Computed properties of Y3In3Si (Imm2)

This crystal was built from La3Al3Si (Imm2) by replacing Al by In, then replacing La by Y.

Structure relaxed by PBEsol in the program VASP. Relaxed separately: the machine-learned potential PET-OMat-S and r2SCAN (VASP).

Computing times, on virtual CPUs of a shared Intel Xeon server
Method | k-points | One run
PBEsol (VASP) | 8×8×8 | 37 s on 16 CPUs
mBEEF (VASP) | 8×8×8 | 4.1 min on 4 CPUs
r2SCAN (VASP) | 8×8×8 | 67 s on 16 CPUs
PET-OMat-S | n/a | under 1 s on 1 CPU
One run is the wall time to compute the 7-atom cell from scratch, at fixed geometry with those k-points, plus any analysis of its bands, orbitals and charges, which differs between methods.

The density of states is a broadened average over interpolated bands, and can be 20% or more from the value at the Fermi level itself. A review of the runs doubts the density of states from PBEsol (VASP), mBEEF (VASP) and r2SCAN (VASP), as the average over energy may be far from the value at the Fermi level itself, and can even change the other way.

data_Y3In3Si
_symmetry_space_group_name_H-M 'Imm2'
_symmetry_Int_Tables_number 44
_cell_length_a 4.152
_cell_length_b 4.374
_cell_length_c 19.204
_cell_angle_alpha 90
_cell_angle_beta 90
_cell_angle_gamma 90
loop_
_atom_site_label
_atom_site_fract_x
_atom_site_fract_y
_atom_site_fract_z
In1 0 0 0.5345
In2 0 0 0.836
In3 0.5 0 0.2458
Si1 0.5 0 0.1137
Y1 0 0 0.0012
Y2 0 0 0.3728
Y3 0 0.5 0.1724

Property | Method and value
Formation energy (eV/atom) | PBEsol gives −0.514, PET-OMat-S gives −0.466, r2SCAN gives −0.585
Volume per atom (Å³) | PBEsol gives 24.91, PET-OMat-S gives 25.94, r2SCAN gives 25.97
Bulk modulus (GPa) | PET-OMat-S gives 57
Density of states at E_F (states/eV per atom) | PBEsol gives 0.78, r2SCAN gives 0.65

It has no band gap in PBEsol, and the states at the Fermi level are mainly Y d.

At 0 K, PET-OMat-S finds a vibration that is very soft or unstable.